Relaxed structures: TaPt6Ga

One point defect at a time was put into TaPt6Ga: Ta-on-Ga antisite; Ta vacancy; Pt vacancy (next to 4 Ga and 8 Pt). The perfect cell has 32 atoms. Its lattice was held, and the atoms relaxed.

A neutral Ta-on-Ga antisite in TaPt6Ga (P4/mmm), 32-atom cell, relaxed in r2SCAN:
{"group": "I4/mmm", "cell": {"a": 7.9, "c": 15.716}, "sites": [["Ga", "2b", 0, 0, 0.5], ["Ga", "4c", 0, 0.5, 0], ["Pt", "8f", 0.25, 0.25, 0.25], ["Pt", "8h", 0.2474, 0.2474, 0], ["Pt", "16n", 0, 0.2473, 0.1262], ["Pt", "16n", 0, 0.2514, 0.373], ["Ta", "2a", 0, 0, 0], ["Ta", "4d", 0, 0.5, 0.25], ["Ta", "4e", 0, 0, 0.2508]]}

A neutral Ta-on-Ga antisite in TaPt6Ga (P4/mmm), 32-atom cell, relaxed in PBEsol:
{"group": "I4/mmm", "cell": {"a": 7.86, "c": 15.658}, "sites": [["Ga", "2b", 0, 0, 0.5], ["Ga", "4c", 0, 0.5, 0], ["Pt", "8f", 0.25, 0.25, 0.25], ["Pt", "8h", 0.2477, 0.2477, 0], ["Pt", "16n", 0, 0.2475, 0.1261], ["Pt", "16n", 0, 0.2512, 0.373], ["Ta", "2a", 0, 0, 0], ["Ta", "4d", 0, 0.5, 0.25], ["Ta", "4e", 0, 0, 0.2508]]}

A neutral Ta vacancy in TaPt6Ga (P4/mmm), 32-atom cell, relaxed in r2SCAN:
{"group": "I4/mmm", "cell": {"a": 7.9, "c": 15.716}, "sites": [["Ga", "4d", 0, 0.5, 0.25], ["Ga", "4e", 0, 0, 0.2435], ["Pt", "8f", 0.25, 0.25, 0.25], ["Pt", "8h", 0.2488, 0.2488, 0], ["Pt", "16n", 0, 0.2494, 0.3767], ["Pt", "16n", 0, 0.2518, 0.1234], ["Ta", "2b", 0, 0, 0.5], ["Ta", "4c", 0, 0.5, 0]]}

A neutral Ta vacancy in TaPt6Ga (P4/mmm), 32-atom cell, relaxed in PBEsol:
{"group": "I4/mmm", "cell": {"a": 7.86, "c": 15.658}, "sites": [["Ga", "4d", 0, 0.5, 0.25], ["Ga", "4e", 0, 0, 0.2445], ["Pt", "8f", 0.25, 0.25, 0.25], ["Pt", "8h", 0.2488, 0.2488, 0], ["Pt", "16n", 0, 0.2496, 0.3766], ["Pt", "16n", 0, 0.2511, 0.1232], ["Ta", "2b", 0, 0, 0.5], ["Ta", "4c", 0, 0.5, 0]]}

A neutral Pt vacancy (next to 4 Ga and 8 Pt) in TaPt6Ga (P4/mmm), 32-atom cell, relaxed in r2SCAN:
{"group": "I4/mmm", "cell": {"a": 7.9, "c": 15.716}, "sites": [["Ga", "8h", 0.2402, 0.2402, 0.5], ["Pt", "2a", 0, 0, 0], ["Pt", "4c", 0, 0.5, 0], ["Pt", "4d", 0, 0.5, 0.25], ["Pt", "4e", 0, 0, 0.2532], ["Pt", "16n", 0, 0.2491, 0.1273], ["Pt", "16n", 0, 0.2504, 0.3753], ["Ta", "8f", 0.25, 0.25, 0.25]]}

A neutral Pt vacancy (next to 4 Ga and 8 Pt) in TaPt6Ga (P4/mmm), 32-atom cell, relaxed in PBEsol:
{"group": "I4/mmm", "cell": {"a": 7.86, "c": 15.658}, "sites": [["Ga", "8h", 0.2402, 0.2402, 0.5], ["Pt", "2a", 0, 0, 0], ["Pt", "4c", 0, 0.5, 0], ["Pt", "4d", 0, 0.5, 0.25], ["Pt", "4e", 0, 0, 0.2529], ["Pt", "16n", 0, 0.2492, 0.127], ["Pt", "16n", 0, 0.2504, 0.3751], ["Ta", "8f", 0.25, 0.25, 0.25]]}
